Relaxed structures: Se

In pure Se, a fraction x of the Se atoms was replaced by S. Every composition used one cell of 3 atoms, and the atoms and the lattice relaxed.

Se2S (C2), relaxed in revPBE+D3(BJ) (VASP):
{"group": "C2", "cell": {"a": 6.742, "b": 4.069, "c": 4.924, "beta": 90.92}, "sites": [["S", "2a", 0, 0.2265, 0], ["Se", "4c", 0.1273, 0.8867, 0.3263]]}

Se2S (C2), relaxed in LDA (CP2K):
{"group": "C2", "cell": {"a": 6.674, "b": 4.022, "c": 4.92, "beta": 90.87}, "sites": [["S", "2b", 0, 0.2304, 0.5], ["Se", "4c", 0.1302, 0.8848, 0.8265]]}

SeS2 (C2), relaxed in revPBE+D3(BJ) (VASP):
{"group": "C2", "cell": {"a": 7.191, "b": 3.932, "c": 4.681, "beta": 90.22}, "sites": [["S", "4c", 0.103, 0.1204, 0.6548], ["Se", "2a", 0, 0.7591, 0]]}

SeS2 (C2), relaxed in LDA (CP2K):
{"group": "C2", "cell": {"a": 7.047, "b": 3.84, "c": 4.703, "beta": 90.42}, "sites": [["S", "4c", 0.1052, 0.1244, 0.655], ["Se", "2a", 0, 0.7513, 0]]}

S (P3221), relaxed in revPBE+D3(BJ) (VASP):
{"group": "P3_221", "cell": {"a": 4.159, "c": 4.419}, "sites": [["S", "3b", 0, 0.7963, "5/6"]]}

S (P3221), relaxed in LDA (CP2K):
{"group": "P3_221", "cell": {"a": 4.023, "c": 4.442}, "sites": [["S", "3b", 0, 0.7893, "5/6"]]}
